Orthorhombic Eu2SrNi6As6 from first principles

The starting structure is that of SrNi2P2 (Immm), with the Sr on one of its sites replaced by Eu, and P replaced by As.

Method
VASP relaxed the atoms and the lattice in PBE+U, with PBE PAW potentials (Ni_pv, As, Sr_sv, Eu), a 520 eV cutoff, Gaussian smearing of 0.1 eV, U = 6 eV on Eu f and 7×7×7 k-points along the computed cell's own vectors. The spins are collinear and spin–orbit coupling is left out, so no moment has an orbital part. An atom's moment is the part within a sphere round it, so the atoms' moments needn't add up to the cell's. In a test, a search of spin orders like the one below ended with antiparallel spins for three in four known antiferromagnets, and with parallel ones for seven in eight ferromagnets.

Computing times, on virtual CPUs of a shared server
Method | k-points | Work | Runs | Total CPU time
PBE+U (VASP) | 7×7×7 | 1 cell of 15 atoms, relaxed | 5 | 47 h
A total includes any relaxation, mostly from another method's geometry, and further runs for band edges, spin states, other properties or references, whose cells and meshes can differ.

The PBE+U formation energy is against the pure elements, each relaxed by the same method, and has no fitted corrections. In a test on known compounds, such values lay typically 0.05 eV per atom from measured enthalpies, and over 0.18 in one case of ten. It doesn't show whether the crystal is stable against other compounds.

Structure
The crystal is orthorhombic (Immm). Its 15-atom cell in fractional coordinates:
a, b, c = 4.149, 8.328, 8.328 Å; α, β, γ = 83.2°, 75.58°, 104.42°
Ni 0.7492 0.5833 0.085
Ni 0.7511 0.2511 0.7489
Ni 0.2489 0.7489 0.2511
Ni 0.2508 0.085 0.5833
Ni 0.2508 0.4167 0.915
Ni 0.7492 0.915 0.4167
As 0.6377 0.3052 0.0298
As 0.3623 0.6948 0.9702
As 0.6377 0.9702 0.6948
As 0.3652 0.3652 0.6348
As 0.3623 0.0298 0.3052
As 0.6348 0.6348 0.3652
Sr 0 0 0
Eu 0 0.3327 0.3327
Eu 0 0.6673 0.6673

Spin moments in μB, in the same order of atoms:
PBE+U: 0.00 0.00 0.00 0.00 0.00 0.00 −0.01 −0.01 −0.01 −0.02 −0.01 −0.02 0.00 6.70 6.70

Results
Net spin moment of the 15-atom cell: PBE+U gives 14.08 μB
Formation energy: PBE+U gives −0.678 eV/atom
Volume: PBE+U gives 17.66 Å³ per atom

In PBE+U the state given has parallel spins, and no gap or one of under 0.1 eV. Its spins started with sizes of 1.5 μB on Ni and 7 μB on Eu. The crystal was first relaxed from a start with the spin of Eu opposed to those of the 3d metals, and two other patterns of signs were then tried at that geometry. The first state is the one given. The nearest other had antiparallel spins that cancel, and lay within 1 meV per atom of Eu of it, above or below. So small a difference leaves the true order open. The relaxation kept the symmetry of the atoms and their starting spins. Any distortions of under 0.02 Å were then averaged out.